Relaxed structures: Pb2STe

Films of Pb2STe with (010) faces were cut to different thicknesses. Each has the bulk's composition, and bare surfaces. Indices refer to the conventional cell of the ordered crystal (C2/m). On the cubic axes of the simpler crystal in which S and Te aren't told apart, (010) is of the type {110}. The in-plane lattice was held at the bulk's, and all atoms relaxed.

The (010) surface of Pb2STe (C2/m), 4.4 Å film, relaxed in PBEsol (Quantum ESPRESSO):
8
Lattice="7.5382 0 0 -2.5217 7.0707 0 0 0 15.4994" pbc="T T F"
Te -1.261 3.535 6.587
Pb 1.379 1.667 6.807
Pb 3.637 5.404 6.807
S 3.769 0 7.117
S 2.508 3.535 8.382
Pb 4.898 1.868 8.693
Pb 0.119 5.202 8.693
Te 0 0 8.912

The (010) surface of Pb2STe (C2/m), 11.0 Å film, relaxed in PBEsol (Quantum ESPRESSO):
20
Lattice="7.5382 0 0 -2.5217 7.0707 0 0 0 22.113" pbc="T T F"
Te -1.261 3.535 6.448
Pb 1.515 1.762 6.839
Pb 3.501 5.309 6.839
S 3.769 0 7.012
Pb 4.986 1.865 8.742
S 2.508 3.535 8.735
Pb 0.031 5.206 8.742
Te 0 0 8.864
Te 3.769 0 11.056
Pb 1.183 2.022 11.056
S -1.261 3.535 11.056
Pb 3.834 5.049 11.056
Te 0 0 13.249
Pb 4.986 1.865 13.371
S 2.508 3.535 13.378
Pb 0.031 5.206 13.371
S 3.769 0 15.101
Pb 1.515 1.762 15.273
Pb 3.501 5.309 15.273
Te -1.261 3.535 15.665

The (010) surface of Pb2STe (C2/m), 17.6 Å film, relaxed in PBEsol (Quantum ESPRESSO):
32
Lattice="7.5382 0 0 -2.5217 7.0707 0 0 0 28.7266" pbc="T T F"
Te -1.261 3.535 6.316
Pb 1.454 1.772 6.763
Pb 3.563 5.299 6.763
S 3.769 0 6.939
Pb 4.969 1.861 8.564
S 2.508 3.535 8.581
Pb 0.047 5.209 8.564
Te 0 0 8.771
Te 3.769 0 10.993
Pb 1.237 2.011 11.163
Pb 3.78 5.06 11.163
S -1.261 3.535 11.268
Te 0 0 13.118
Pb 4.938 1.885 13.135
Pb 0.078 5.186 13.135
S 2.508 3.535 13.2
S 3.769 0 15.527
Pb 1.339 1.65 15.591
Te -1.261 3.535 15.608
Pb 3.677 5.421 15.591
S 0 0 17.459
Pb 5.041 1.525 17.563
Pb -0.024 5.546 17.563
Te 2.508 3.535 17.734
Te -1.261 3.535 19.956
S 3.769 0 20.145
Pb 1.308 1.674 20.162
Pb 3.709 5.397 20.162
S 2.508 3.535 21.787
Pb 4.824 1.763 21.964
Pb 0.193 5.307 21.964
Te 0 0 22.41
